Relaxed structures: Ti4AlSiC2

Hydrostatic pressure was applied to Ti4AlSiC2. The atoms and the lattice relaxed at each pressure.

Ti4AlSiC2 (Pm), relaxed in PBE (SIESTA):
{"group": "Pm", "cell": {"a": 4.785, "b": 3.039, "c": 7.497, "beta": 97.22}, "sites": [["Al", "1b", 0.6757, 0.5, 0.0806], ["C", "1a", 0.2311, 0, 0.398], ["C", "1b", 0.7705, 0.5, 0.604], ["Si", "1a", 0.319, 0, 0.9139], ["Ti", "1a", 0.7331, 0, 0.4095], ["Ti", "1a", 0.8116, 0, 0.7918], ["Ti", "1b", 0.1896, 0.5, 0.2076], ["Ti", "1b", 0.2695, 0.5, 0.5946]]}

Ti4AlSiC2 (Pm), at 5 GPa, relaxed in PBEsol (VASP):
{"group": "Pm", "cell": {"a": 4.68, "b": 2.978, "c": 7.346, "beta": 97.07}, "sites": [["Al", "1b", 0.6779, 0.5, 0.0804], ["C", "1a", 0.2316, 0, 0.3982], ["C", "1b", 0.7701, 0.5, 0.6036], ["Si", "1a", 0.3169, 0, 0.9146], ["Ti", "1a", 0.733, 0, 0.4074], ["Ti", "1a", 0.8107, 0, 0.7926], ["Ti", "1b", 0.19, 0.5, 0.2064], ["Ti", "1b", 0.2698, 0.5, 0.5969]]}

Ti4AlSiC2 (Pm), at 5 GPa, relaxed in PBE (SIESTA):
{"group": "Pm", "cell": {"a": 4.736, "b": 3.01, "c": 7.408, "beta": 97.26}, "sites": [["Al", "1b", 0.6762, 0.5, 0.0807], ["C", "1a", 0.2311, 0, 0.398], ["C", "1b", 0.7705, 0.5, 0.6039], ["Si", "1a", 0.3188, 0, 0.9143], ["Ti", "1a", 0.7326, 0, 0.4076], ["Ti", "1a", 0.8121, 0, 0.7932], ["Ti", "1b", 0.1888, 0.5, 0.2059], ["Ti", "1b", 0.2699, 0.5, 0.5965]]}

Ti4AlSiC2 (Pm), at 10 GPa, relaxed in PBEsol (VASP):
{"group": "Pm", "cell": {"a": 4.641, "b": 2.953, "c": 7.272, "beta": 97.11}, "sites": [["Al", "1b", 0.6784, 0.5, 0.0805], ["C", "1a", 0.2315, 0, 0.3982], ["C", "1b", 0.7701, 0.5, 0.6034], ["Si", "1a", 0.3168, 0, 0.9148], ["Ti", "1a", 0.7325, 0, 0.4058], ["Ti", "1a", 0.811, 0, 0.7937], ["Ti", "1b", 0.1895, 0.5, 0.205], ["Ti", "1b", 0.2702, 0.5, 0.5985]]}

Ti4AlSiC2 (Pm), at 10 GPa, relaxed in PBE (SIESTA):
{"group": "Pm", "cell": {"a": 4.693, "b": 2.984, "c": 7.333, "beta": 97.29}, "sites": [["Al", "1b", 0.6768, 0.5, 0.0807], ["C", "1a", 0.231, 0, 0.398], ["C", "1b", 0.7705, 0.5, 0.6038], ["Si", "1a", 0.3187, 0, 0.9147], ["Ti", "1a", 0.7319, 0, 0.406], ["Ti", "1a", 0.8124, 0, 0.7943], ["Ti", "1b", 0.1884, 0.5, 0.2045], ["Ti", "1b", 0.2704, 0.5, 0.598]]}

Ti4AlSiC2 (Pm), at 15 GPa, relaxed in PBEsol (VASP):
{"group": "Pm", "cell": {"a": 4.606, "b": 2.931, "c": 7.207, "beta": 97.15}, "sites": [["Al", "1b", 0.6788, 0.5, 0.0806], ["C", "1a", 0.2315, 0, 0.3983], ["C", "1b", 0.7701, 0.5, 0.6033], ["Si", "1a", 0.3166, 0, 0.9151], ["Ti", "1a", 0.732, 0, 0.4044], ["Ti", "1a", 0.8113, 0, 0.7947], ["Ti", "1b", 0.1891, 0.5, 0.2038], ["Ti", "1b", 0.2706, 0.5, 0.5999]]}

Ti4AlSiC2 (Pm), at 15 GPa, relaxed in PBE (SIESTA):
{"group": "Pm", "cell": {"a": 4.655, "b": 2.961, "c": 7.262, "beta": 97.33}, "sites": [["Al", "1b", 0.6772, 0.5, 0.0807], ["C", "1a", 0.2309, 0, 0.3981], ["C", "1b", 0.7705, 0.5, 0.6036], ["Si", "1a", 0.3184, 0, 0.915], ["Ti", "1a", 0.7315, 0, 0.4046], ["Ti", "1a", 0.8127, 0, 0.7953], ["Ti", "1b", 0.1878, 0.5, 0.2034], ["Ti", "1b", 0.2709, 0.5, 0.5995]]}

Ti4AlSiC2 (Pm), at 20 GPa, relaxed in PBEsol (VASP):
{"group": "Pm", "cell": {"a": 4.573, "b": 2.91, "c": 7.149, "beta": 97.19}, "sites": [["Al", "1b", 0.6791, 0.5, 0.0806], ["C", "1a", 0.2314, 0, 0.3983], ["C", "1b", 0.7702, 0.5, 0.6031], ["Si", "1a", 0.3164, 0, 0.9153], ["Ti", "1a", 0.7316, 0, 0.4031], ["Ti", "1a", 0.8115, 0, 0.7956], ["Ti", "1b", 0.1887, 0.5, 0.2028], ["Ti", "1b", 0.271, 0.5, 0.6011]]}

Ti4AlSiC2 (Pm), at 20 GPa, relaxed in PBE (SIESTA):
{"group": "Pm", "cell": {"a": 4.62, "b": 2.94, "c": 7.202, "beta": 97.38}, "sites": [["Al", "1b", 0.6777, 0.5, 0.0807], ["C", "1a", 0.2308, 0, 0.398], ["C", "1b", 0.7705, 0.5, 0.6035], ["Si", "1a", 0.3182, 0, 0.9153], ["Ti", "1a", 0.7311, 0, 0.4033], ["Ti", "1a", 0.8128, 0, 0.7962], ["Ti", "1b", 0.1877, 0.5, 0.2023], ["Ti", "1b", 0.2711, 0.5, 0.6006]]}
